Relaxed structures: CdSnP2

Films of CdSnP2 with (11-20) faces were cut to different thicknesses. Each has the bulk's composition, and bare surfaces. The in-plane lattice was held at the bulk's, and all atoms relaxed.

The (11-20) surface of CdSnP2 (P3m1), 4.1 Å film, relaxed in PBEsol (GPAW):
8
Lattice="6.7836 0 0 0 7.1769 0 0 0 15.0718" pbc="T T F"
P 0.929 3.698 6.083
P 4.398 5.932 6.564
Sn 3.131 3.865 7.062
Cd 0.023 5.643 7.377
Cd 0.023 2.054 7.695
Sn 3.131 0.277 8.01
P 4.398 2.344 8.508
P 0.929 0.11 8.989

The (11-20) surface of CdSnP2 (P3m1), 6.2 Å film, relaxed in PBEsol (GPAW):
12
Lattice="6.7836 0 0 0 7.1769 0 0 0 17.1436" pbc="T T F"
P 0.869 3.405 6.209
P 4.279 6.076 6.398
Sn 3.114 3.94 6.869
Cd 6.745 5.644 6.885
P 0.913 0.041 8.572
P 4.38 2.43 8.572
Cd 0.281 2.497 8.572
Sn 3.416 7.141 8.572
Sn 3.114 3.94 10.274
Cd 6.745 5.644 10.259
P 4.279 6.076 10.746
P 0.869 3.405 10.934

The (11-20) surface of CdSnP2 (P3m1), 8.3 Å film, relaxed in PBEsol (GPAW):
16
Lattice="6.7836 0 0 0 7.1769 0 0 0 19.2154" pbc="T T F"
P 0.865 3.465 6.052
P 4.311 6.028 6.551
Sn 3.036 3.936 6.949
Cd 6.764 5.567 7.089
Cd 0.213 2.443 8.311
P 4.351 2.427 8.532
Sn 3.342 0.019 8.569
P 0.861 0.037 8.713
P 0.861 3.625 10.502
Sn 3.342 3.608 10.646
P 4.351 6.016 10.683
Cd 0.213 6.031 10.904
Cd 6.764 1.979 12.127
Sn 3.036 0.347 12.267
P 4.311 2.439 12.664
P 0.865 7.054 13.163
